Relaxed structures: CaMg6ZnO8

One point defect at a time was put into CaMg6ZnO8: O vacancy (next to 2 Ca, 2 Mg and 2 Zn); Mg vacancy (site 1 of 3). The perfect cell has 32 atoms. Its lattice was held, and the atoms relaxed.

CaMg6ZnO8 (P4/mmm), relaxed in r2SCAN (VASP):
{"group": "P4/mmm", "cell": {"a": 4.322, "c": 8.557}, "sites": [["Ca", "1a", 0, 0, 0], ["Mg", "1b", 0, 0, 0.5], ["Mg", "1d", 0.5, 0.5, 0.5], ["Mg", "4i", 0, 0.5, 0.2565], ["O", "2e", 0, 0.5, 0.5], ["O", "2f", 0, 0.5, 0], ["O", "2g", 0, 0, 0.2653], ["O", "2h", 0.5, 0.5, 0.2538], ["Zn", "1c", 0.5, 0.5, 0]]}

CaMg6ZnO8 (P4/mmm), relaxed in PBEsol (VASP):
{"group": "P4/mmm", "cell": {"a": 4.325, "c": 8.565}, "sites": [["Ca", "1a", 0, 0, 0], ["Mg", "1b", 0, 0, 0.5], ["Mg", "1d", 0.5, 0.5, 0.5], ["Mg", "4i", 0, 0.5, 0.2557], ["O", "2e", 0, 0.5, 0.5], ["O", "2f", 0, 0.5, 0], ["O", "2g", 0, 0, 0.2643], ["O", "2h", 0.5, 0.5, 0.2531], ["Zn", "1c", 0.5, 0.5, 0]]}

CaMg6ZnO8 (P4/mmm), relaxed in vdW-DF3-opt2 (Quantum ESPRESSO):
{"group": "P4/mmm", "cell": {"a": 4.341, "c": 8.6}, "sites": [["Ca", "1a", 0, 0, 0], ["Mg", "1b", 0, 0, 0.5], ["Mg", "1d", 0.5, 0.5, 0.5], ["Mg", "4i", 0, 0.5, 0.2558], ["O", "2e", 0, 0.5, 0.5], ["O", "2f", 0, 0.5, 0], ["O", "2g", 0, 0, 0.2641], ["O", "2h", 0.5, 0.5, 0.2537], ["Zn", "1c", 0.5, 0.5, 0]]}

A neutral O vacancy (next to 2 Ca, 2 Mg and 2 Zn) in CaMg6ZnO8 (P4/mmm), 32-atom cell, relaxed in r2SCAN (VASP):
{"group": "Fmmm", "cell": {"a": 8.644, "b": 8.644, "c": 17.114}, "sites": [["Ca", "8g", 0.2445, 0, 0], ["Mg", "8c", 0, 0.25, 0.25], ["Mg", "8d", 0.25, 0, 0.25], ["Mg", "8i", 0, 0, 0.1332], ["Mg", "8i", 0, 0, 0.373], ["Mg", "16j", 0.25, 0.25, 0.1286], ["O", "4b", 0, 0, 0.5], ["O", "8e", 0.25, 0.25, 0], ["O", "8f", 0.25, 0.25, 0.25], ["O", "8i", 0, 0, 0.2513], ["O", "16m", 0, 0.2483, 0.3708], ["O", "16n", 0.2475, 0, 0.1324], ["Zn", "8h", 0, 0.2418, 0]]}

A neutral O vacancy (next to 2 Ca, 2 Mg and 2 Zn) in CaMg6ZnO8 (P4/mmm), 32-atom cell, relaxed in PBEsol (VASP):
{"group": "Fmmm", "cell": {"a": 8.65, "b": 8.65, "c": 17.13}, "sites": [["Ca", "8g", 0.2452, 0, 0], ["Mg", "8c", 0, 0.25, 0.25], ["Mg", "8d", 0.25, 0, 0.25], ["Mg", "8i", 0, 0, 0.1326], ["Mg", "8i", 0, 0, 0.3733], ["Mg", "16j", 0.25, 0.25, 0.1282], ["O", "4b", 0, 0, 0.5], ["O", "8e", 0.25, 0.25, 0], ["O", "8f", 0.25, 0.25, 0.25], ["O", "8i", 0, 0, 0.2512], ["O", "16m", 0, 0.2483, 0.3711], ["O", "16n", 0.2476, 0, 0.1317], ["Zn", "8h", 0, 0.2424, 0]]}

A neutral O vacancy (next to 2 Ca, 2 Mg and 2 Zn) in CaMg6ZnO8 (P4/mmm), 32-atom cell, relaxed in vdW-DF3-opt2 (Quantum ESPRESSO):
{"group": "Fmmm", "cell": {"a": 8.681, "b": 8.681, "c": 17.2}, "sites": [["Ca", "8g", 0.2465, 0, 0], ["Mg", "8c", 0, 0.25, 0.25], ["Mg", "8d", 0.25, 0, 0.25], ["Mg", "8i", 0, 0, 0.1328], ["Mg", "8i", 0, 0, 0.3735], ["Mg", "16j", 0.25, 0.25, 0.1282], ["O", "4b", 0, 0, 0.5], ["O", "8e", 0.25, 0.25, 0], ["O", "8f", 0.25, 0.25, 0.25], ["O", "8i", 0, 0, 0.2513], ["O", "16m", 0, 0.2486, 0.3707], ["O", "16n", 0.2475, 0, 0.1316], ["Zn", "8h", 0, 0.2386, 0]]}

A neutral Mg vacancy (site 1 of 3) in CaMg6ZnO8 (P4/mmm), 32-atom cell, spin-polarized, relaxed in r2SCAN (VASP):
{"group": "I4/mmm", "cell": {"a": 6.112, "c": 17.114}, "sites": [["Ca", "4e", 0, 0, 0.2534], ["Mg", "2b", 0, 0, 0.5], ["Mg", "4c", 0, 0.5, 0], ["Mg", "16m", 0.2446, 0.2446, 0.1186], ["O", "4e", 0, 0, 0.122], ["O", "4e", 0, 0, 0.3828], ["O", "8f", 0.25, 0.25, 0.25], ["O", "8g", 0, 0.5, 0.1229], ["O", "8h", 0.2378, 0.2378, 0.5], ["Zn", "4d", 0, 0.5, 0.25]]}

A neutral Mg vacancy (site 1 of 3) in CaMg6ZnO8 (P4/mmm), 32-atom cell, spin-polarized, relaxed in PBEsol (VASP):
{"group": "I4/mmm", "cell": {"a": 6.117, "c": 17.13}, "sites": [["Ca", "4e", 0, 0, 0.2533], ["Mg", "2b", 0, 0, 0.5], ["Mg", "4c", 0, 0.5, 0], ["Mg", "16m", 0.244, 0.244, 0.1189], ["O", "4e", 0, 0, 0.1228], ["O", "4e", 0, 0, 0.3822], ["O", "8f", 0.25, 0.25, 0.25], ["O", "8g", 0, 0.5, 0.1235], ["O", "8h", 0.2378, 0.2378, 0.5], ["Zn", "4d", 0, 0.5, 0.25]]}
